Monoclinic MgAg2SiSSe3 from first principles

The starting structure is a calculated one from the Open Quantum Materials Database.

The geometry is from HSE06 (our DFT code, 420 eV cutoff) under symmetry constraints. Values from r2SCAN (our DFT code) and the machine-learned potential MACE-MPA-0 follow a separate relaxation.

Computing times, on virtual CPUs of a shared Intel Xeon server
Method | k-points | One run
HSE06 (our DFT code) | 5×5×5 | 2.4 min on 4 CPUs
HSE06 (VASP) | 3×3×3 | not given
r2SCAN (our DFT code) | 5×5×5 | 2.8 min on 1 CPU
HLE17 (VASP) | 5×5×5 | not given
MS2 (VASP) | 5×5×5 | not given
M06-2X (VASP) | 3×3×3 | not given
MACE-MPA-0 | n/a | under 1 s on 1 CPU
One run is the wall time to compute the 8-atom cell from scratch, at fixed geometry with those k-points, plus any analysis of its bands, orbitals and charges, which differs between methods. Semilocal runs correct the energies, forces and stresses of HSE06 (VASP) for a coarse k-mesh, and a single run's time leaves them out.

The formation energy's elemental references include the S8 molecule.

data_MgAg2SiSSe3
_symmetry_space_group_name_H-M 'Cm'
_symmetry_Int_Tables_number 8
_cell_length_a 8.013
_cell_length_b 8.118
_cell_length_c 7.202
_cell_angle_alpha 90
_cell_angle_beta 123.45
_cell_angle_gamma 90
loop_
_atom_site_label
_atom_site_fract_x
_atom_site_fract_y
_atom_site_fract_z
Mg1 0.5134 0 0.5178
Si1 0.0009 0 0.5148
S1 0.8862 0 0.7224
Se1 0.3427 0 0.7419
Se2 0.3935 0.2734 0.2901
Ag1 0.0006 0.2356 0.0007

Mg has 1 S at 2.50 and 3 Se at 2.61 to 2.63 Å; Si has 1 S at 2.14 and 3 Se at 2.28 to 2.29 Å; Ag has 1 S at 2.55 and 3 Se at 2.66 to 2.67 Å.

Property | HSE06 | r2SCAN | MACE-MPA-0
Band gap (eV) | 1.89 | 1.36 | n/a
Formation energy (eV/atom) | −0.656 | −0.645 | −0.540
Volume per atom (Å³) | 24.43 | 24.23 | 25.09
Bulk modulus (GPa) | n/a | n/a | 48
Harmonic-mean electron mass (m_e) | n/a | 0.189 | n/a
Harmonic-mean hole mass (m_e) | n/a | 0.83 | n/a

In HSE06 the gap is indirect. M06-2X typically makes a semiconductor's gap 2.3 eV too wide. The hybrid M06-2X in the program VASP disagrees on the band gap, giving 4.27 eV. Local-orbital LDA in the program GPAW disagrees on the band gap, giving 0.61 eV.

At 0 K, PBEsol in our DFT code finds no imaginary vibration at the zone centre.